Relaxed structures: Co3Pd4

Films of Co3Pd4 with (100) faces were cut to different thicknesses. Each has the bulk's composition, and bare surfaces. Indices refer to the conventional cell of the ordered crystal (C2/m). On the cubic axes of the simpler crystal in which Co and Pd aren't told apart, (100) is of the type {211}. The in-plane lattice was held at the bulk's, and all atoms relaxed.

The (100) surface of Co3Pd4 (C2/m), 5.2 Å film, spin-polarized, relaxed in LDA (VASP):
7
Lattice="2.6387 0 0 0 6.3959 0 0 0 17.4098" pbc="T T F"
Pd 1.319 4.502 6.588
Pd 0 2.228 7.317
Co 1.319 0.153 7.99
Co 0 4.482 8.705
Co 1.319 2.416 9.42
Pd 0 0.341 10.093
Pd 1.319 4.463 10.822

The (100) surface of Co3Pd4 (C2/m), 10.5 Å film, spin-polarized, relaxed in LDA (VASP):
14
Lattice="2.6387 0 0 0 6.3959 0 0 0 22.6404" pbc="T T F"
Pd 1.319 4.43 6.596
Pd 0 2.182 7.357
Co 1.319 0.098 7.93
Co 0 4.503 8.714
Co 1.319 2.536 9.456
Pd 0 0.384 10.04
Pd 1.319 4.603 10.923
Pd 0 2.448 11.717
Pd 1.319 0.271 12.601
Co 0 4.515 13.184
Co 1.319 2.549 13.926
Co 0 0.558 14.711
Pd 1.319 4.869 15.283
Pd 0 2.622 16.045

The (100) surface of Co3Pd4 (C2/m), 15.7 Å film, spin-polarized, relaxed in LDA (VASP):
21
Lattice="2.6387 0 0 0 6.3959 0 0 0 27.871" pbc="T T F"
Pd 1.319 4.412 6.593
Pd 0 2.166 7.373
Co 1.319 0.077 7.925
Co 0 4.487 8.713
Co 1.319 2.529 9.472
Pd 0 0.378 10.036
Pd 1.319 4.599 10.918
Pd 0 2.447 11.727
Pd 1.319 0.268 12.593
Co 0 4.517 13.179
Co 1.319 2.569 13.936
Co 0 0.622 14.692
Pd 1.319 4.871 15.278
Pd 0 2.691 16.144
Pd 1.319 0.539 16.953
Pd 0 4.76 17.835
Co 1.319 2.609 18.399
Co 0 0.651 19.158
Co 1.319 5.061 19.946
Pd 0 2.972 20.498
Pd 1.319 0.727 21.278
